Computed properties of CaNi2AlAs (I-4m2)

CaNi2AlAs was modelled from CaNi2Ga2 (I4/mmm) by replacing 50% of the Ga by Al in an ordered pattern, then replacing Ga by As.

The geometry is from r2SCAN (VASP, 450 eV cutoff) under symmetry constraints. Single-point runs followed with the hybrid HSE06 (VASP) and RPA@r2SCAN (VASP). Values from the machine-learned potential MACE-MPA-0 follow a separate relaxation.

Computing times, on virtual CPUs of a shared Intel Xeon server
Method | k-points | One run
r2SCAN (VASP) | 10×10×10 | 4.1 min on 1 CPU
LAK (VASP) | 10×10×10 | 6.2 min on 1 CPU
HSE06 (VASP) | 8×8×8 | 6 min on 16 CPUs
RPA@r2SCAN (VASP) | n/a | 2.1 h on 16 CPUs
MACE-MPA-0 | n/a | under 1 s on 1 CPU
One run is the wall time to compute the 5-atom cell from scratch, at fixed geometry with those k-points, plus any analysis of its bands, orbitals and charges, which differs between methods. HSE06 (VASP) takes its exact exchange from every second k-point along each axis. The RPA's time for a cell covers about twenty starts of its program, on the primitive cell and several k-meshes, which count as one run.

The properties listed below are for a state with no moment on Ni. The RPA's numerical error is about 5 meV per atom in a crystal with a clear gap and 15 in one without, or at times three times that, so it doesn't resolve smaller differences. Its formation energies count from magnetic elements whose own energies can be 0.1 to 0.2 eV per atom off. HSE06 tends to make a metal's bands too wide and its moments too large, so a GGA is often nearer to measurement. The density of states is a broadened average over interpolated bands, and can be 20% or more from the value at the Fermi level itself.

Property | Method and value
Formation energy (eV/atom) | r2SCAN gives −0.477, RPA@r2SCAN gives −0.436, MACE-MPA-0 gives −0.458
Volume per atom (Å³) | r2SCAN gives 16.30, MACE-MPA-0 gives 16.77
Bulk modulus (GPa) | MACE-MPA-0 gives 78
Density of states at E_F (states/eV per atom) | r2SCAN gives 0.51, HSE06 gives 0.33

It has no band gap in r2SCAN, and the states at the Fermi level are mainly Ni d. It has none in HSE06 either.

At 0 K, MACE-MPA-0 finds no imaginary vibration in a supercell of 40 atoms.

Tetragonal, I-4m2 (No. 119), with a = 4.066 Å, c = 9.862 Å
Ca 2a (0, 0, 0)
Ni 4e (0, 0, 0.377)
Al 2c (0, 1/2, 1/4)
As 2d (1/2, 0, 1/4)